Relaxed structures: Ba6Sr5Ca

In Ba6Sr5Ca, a fraction x of the Ca atoms was replaced by Mg. Every composition used one cell of 24 atoms with 2 of these sites, and the atoms and the lattice relaxed.

Ba6Sr5Ca (C2/m), relaxed in r2SCAN (VASP):
{"group": "C2/m", "cell": {"a": 12.067, "b": 20.836, "c": 6.964, "beta": 125.2}, "sites": [["Ba", "4i", 0.2438, 0.5, 0.7437], ["Ba", "8j", 0.2471, 0.3354, 0.247], ["Ca", "2b", 0, 0.5, 0], ["Sr", "2c", 0, 0, 0.5], ["Sr", "4g", 0, 0.1667, 0], ["Sr", "4h", 0, 0.3313, 0.5]]}

Ba6Sr5Ca (started in C2/m), relaxed in PBEsol (Quantum ESPRESSO) (doubtful: it relaxed to a cell whose proportions differ from the given one's by over 8%):
{"group": "Immm", "cell": {"a": 6.737, "b": 9.527, "c": 20.191}, "sites": [["Ba", "4g", 0, 0.2562, 0], ["Ba", "8l", 0, 0.2472, 0.3353], ["Ca", "2c", 0, 0, 0.5], ["Sr", "2b", 0, 0.5, 0.5], ["Sr", "4i", 0, 0, 0.1665], ["Sr", "4j", 0, 0.5, 0.1685]]}

Ba12Sr10CaMg (C2/m), relaxed in PBEsol (Quantum ESPRESSO) (doubtful: it relaxed to a cell whose proportions differ from the given one's by over 8%):
{"group": "C2/m", "cell": {"a": 11.655, "b": 20.022, "c": 11.645, "beta": 110.07}, "sites": [["Ba", "4i", 0.1242, 0, 0.8536], ["Ba", "4i", 0.1444, 0.5, 0.3775], ["Ba", "8j", 0.1175, 0.1568, 0.3809], ["Ba", "8j", 0.1234, 0.335, 0.8777], ["Ca", "2b", 0, 0.5, 0], ["Mg", "2c", 0, 0, 0.5], ["Sr", "4g", 0, 0.1648, 0], ["Sr", "4h", 0, 0.3332, 0.5], ["Sr", "4i", 0.2427, 0.5, 0.7582], ["Sr", "8j", 0.244, 0.3259, 0.248]]}

Ba6Sr5Mg (C2/m), relaxed in r2SCAN (VASP):
{"group": "C2/m", "cell": {"a": 12.987, "b": 18.937, "c": 6.526, "beta": 120.1}, "sites": [["Ba", "4i", 0.1939, 0.5, 0.6934], ["Ba", "8j", 0.2196, 0.3451, 0.2195], ["Mg", "2b", 0, 0.5, 0], ["Sr", "2c", 0, 0, 0.5], ["Sr", "4g", 0, 0.1499, 0], ["Sr", "4h", 0, 0.3041, 0.5]]}

Ba6Sr5Mg (C2/m), relaxed in PBEsol (Quantum ESPRESSO) (doubtful: it relaxed to a cell whose proportions differ from the given one's by over 8%):
{"group": "C2/m", "cell": {"a": 12.461, "b": 18.554, "c": 6.321, "beta": 120.45}, "sites": [["Ba", "4i", 0.2001, 0.5, 0.6996], ["Ba", "8j", 0.223, 0.3432, 0.223], ["Mg", "2b", 0, 0.5, 0], ["Sr", "2c", 0, 0, 0.5], ["Sr", "4g", 0, 0.1539, 0], ["Sr", "4h", 0, 0.3101, 0.5]]}
